Computed properties of ScPd8 (I4/mmm)

This crystal was modelled from HfNi8 (I4/mmm) by replacing Ni by Pd, then replacing Hf by Sc.

Structure relaxed by r2SCAN in our DFT code. Relaxed separately: the hybrid HSE06 (our DFT code), PBEsol (our DFT code) and the machine-learned potential SevenNet-0.

Computing times, on virtual CPUs of a shared Intel Xeon server
Method | k-points | One run
r2SCAN (our DFT code) | 9×9×9 | 2.7 min on 1 CPU
r2SCAN (VASP) | 9×9×9 | not given
PBEsol (our DFT code) | 9×9×9 | 81 s on 1 CPU
SCAN (VASP) | 9×9×9 | not given
mBEEF (VASP) | 9×9×9 | not given
HSE06 (our DFT code) | 9×9×9 | 1.8 min on 16 CPUs
SevenNet-0 | n/a | under 1 s on 1 CPU
PBEsol+DMFT (w2dynamics) | 10×10×10 | not given
One run is the wall time to compute the 9-atom cell from scratch, at fixed geometry with those k-points, plus any analysis of its bands, orbitals and charges, which differs between methods. DMFT's k-points and times are for primitive cells, which can have fewer atoms, and one run covers its bands and all the iterations of its loop.

HSE06 tends to make a metal's bands too wide and its moments too large, so a GGA is often nearer to measurement. The density of states is a broadened average over interpolated bands, and can be 20% or more from the value at the Fermi level itself.

data_ScPd8
_symmetry_space_group_name_H-M 'I4/mmm'
_symmetry_Int_Tables_number 139
_cell_length_a 8.362
_cell_length_b 8.362
_cell_length_c 3.927
_cell_angle_alpha 90
_cell_angle_beta 90
_cell_angle_gamma 90
loop_
_atom_site_label
_atom_site_fract_x
_atom_site_fract_y
_atom_site_fract_z
Pd1 0.3333 0.3333 0
Pd2 0 0.3325 0
Sc1 0 0 0

At 0 K, PBEsol finds no imaginary vibration at the zone centre.

Formation energy (eV/atom): r2SCAN gives −0.430, HSE06 gives −0.522, PBEsol gives −0.408, SevenNet-0 gives −0.405
Volume per atom (Å³): r2SCAN gives 15.25, HSE06 gives 15.29, PBEsol gives 14.88, SevenNet-0 gives 15.74
Bulk modulus (GPa): PBEsol gives 187, SevenNet-0 gives 149
Density of states at E_F (states/eV per atom): r2SCAN gives 1.00, HSE06 gives 0.68, PBEsol gives 1.08
Shear modulus (GPa): PBEsol gives 64, SevenNet-0 gives 33
Debye temperature from elasticity (K): PBEsol gives 326, SevenNet-0 gives 240
Highest phonon at Γ (cm⁻¹): PBEsol gives 224, SevenNet-0 gives 166

It has no band gap in r2SCAN, and the states at the Fermi level are mainly Pd d. It has none in HSE06 either. The tight-binding model GFN1-xTB has no result, as it failed a test of convergence. Dynamical mean-field theory (PBEsol+DMFT in w2dynamics; U = 5.1 eV and J = 0.7 eV on Pd d) describes the paramagnet at 600 K. Such results depend on U and J. The paramagnet is a Fermi liquid. It has a mass enhancement of 1.1 and no large unscreened d moment.